Relaxed structures: Nb2Pd4InGa

In Nb2Pd4InGa, a fraction x of the In atoms was replaced by Tl. Every composition used one cell of 16 atoms with 2 of these sites, and the atoms and the lattice relaxed.

Nb4Pd8TlInGa2 (Fmmm), relaxed in PBEsol:
{"group": "Fmmm", "cell": {"a": 5.785, "b": 11.619, "c": 15.124}, "sites": [["Ga", "8h", 0, 0.2479, 0.5], ["In", "4b", 0, 0, 0.5], ["Nb", "8c", 0, 0.25, 0.25], ["Nb", "8i", 0, 0, 0.2504], ["Pd", "32p", 0.2483, 0.1296, 0.3777], ["Tl", "4a", 0, 0, 0]]}

Nb2Pd4TlGa (Pmmm), relaxed in r2SCAN:
{"group": "Pmmm", "cell": {"a": 2.912, "b": 5.869, "c": 7.676}, "sites": [["Ga", "1c", 0, 0, 0.5], ["Nb", "1a", 0, 0, 0], ["Nb", "1e", 0, 0.5, 0], ["Pd", "4v", 0.5, 0.2387, 0.2528], ["Tl", "1g", 0, 0.5, 0.5]]}

Nb2Pd4TlGa (Pmmm), relaxed in PBEsol:
{"group": "Pmmm", "cell": {"a": 2.896, "b": 5.815, "c": 7.63}, "sites": [["Ga", "1c", 0, 0, 0.5], ["Nb", "1a", 0, 0, 0], ["Nb", "1e", 0, 0.5, 0], ["Pd", "4v", 0.5, 0.2397, 0.2518], ["Tl", "1g", 0, 0.5, 0.5]]}
